Relaxed structures: HfO2

One point defect at a time was put into HfO2: O vacancy; Hf vacancy; O interstitial. The perfect cell has 24 atoms. Its lattice was held, and the atoms relaxed.

A neutral O vacancy in HfO2 (P42/mnm), 24-atom cell, relaxed in r2SCAN (VASP):
{"group": "Imm2", "cell": {"a": 6.812, "b": 12.826, "c": 6.812}, "sites": [["Hf", "2a", 0, 0, 0.9977], ["Hf", "2b", 0, 0.5, 0.0074], ["Hf", "4d", 0, 0.1247, 0.4997], ["Hf", "4d", 0, 0.2502, 0.0004], ["Hf", "4d", 0, 0.3749, 0.4994], ["O", "2a", 0, 0, 0.3039], ["O", "2a", 0, 0, 0.6941], ["O", "2b", 0, 0.5, 0.6891], ["O", "4d", 0, 0.249, 0.3048], ["O", "4d", 0, 0.2497, 0.695], ["O", "8e", 0.1942, 0.3761, 0.0018], ["O", "8e", 0.1956, 0.1255, 0.9993]]}

A neutral O vacancy in HfO2 (P42/mnm), 24-atom cell, relaxed in PBEsol (VASP):
{"group": "Imm2", "cell": {"a": 6.803, "b": 12.793, "c": 6.803}, "sites": [["Hf", "2a", 0, 0, 0.9971], ["Hf", "2b", 0, 0.5, 0.0072], ["Hf", "4d", 0, 0.1246, 0.4994], ["Hf", "4d", 0, 0.2502, 0.0005], ["Hf", "4d", 0, 0.3746, 0.4996], ["O", "2a", 0, 0, 0.3036], ["O", "2a", 0, 0, 0.6939], ["O", "2b", 0, 0.5, 0.6892], ["O", "4d", 0, 0.249, 0.3048], ["O", "4d", 0, 0.2496, 0.6948], ["O", "8e", 0.1942, 0.3762, 0.0017], ["O", "8e", 0.1957, 0.1257, 0.9997]]}

A neutral Hf vacancy in HfO2 (P42/mnm), 24-atom cell, spin-polarized, relaxed in r2SCAN (VASP):
{"group": "Immm", "cell": {"a": 6.812, "b": 6.812, "c": 12.826}, "sites": [["Hf", "2c", 0, 0, 0.5], ["Hf", "4i", 0, 0, 0.246], ["Hf", "4j", 0, 0.5, 0.1332], ["Hf", "4j", 0, 0.5, 0.3796], ["O", "4g", 0, 0.3296, 0], ["O", "4h", 0, 0.3035, 0.5], ["O", "8l", 0, 0.304, 0.254], ["O", "8m", 0.197, 0, 0.3764], ["O", "8m", 0.2048, 0, 0.1375]]}

A neutral O interstitial in HfO2 (P42/mnm), 24-atom cell, relaxed in r2SCAN (VASP):
25
Lattice="4.8166 4.8166 0 4.8166 -4.8166 0 0 4.8166 -6.4128" pbc="T T T"
O 6.246 3.372 -6.383
O 3.333 1.464 -6.322
O 8.808 3.821 -4.864
O 5.625 5.933 -4.86
O 5.766 0.932 -4.811
Hf 7.217 2.407 -4.841
Hf 2.352 2.479 -4.78
O 3.857 3.932 -4.797
O 6.718 4.019 -3.56
Hf 4.754 0.018 -3.216
O 3.325 1.526 -3.202
O 8.151 1.532 -3.213
O 1.444 3.402 -3.192
Hf 4.786 4.891 -3.216
O 5.837 2.976 -2.948
O 3.876 -0.946 -1.59
O 5.773 0.893 -1.586
O 0.899 1.006 -1.614
Hf 2.372 2.489 -1.601
O 3.777 4.005 -1.584
Hf 7.306 2.325 -1.514
O 1.52 -1.425 -0.046
Hf 0.032 0.001 -0.005
Hf 4.793 0.04 -0.001
O 3.303 1.51 -0.03
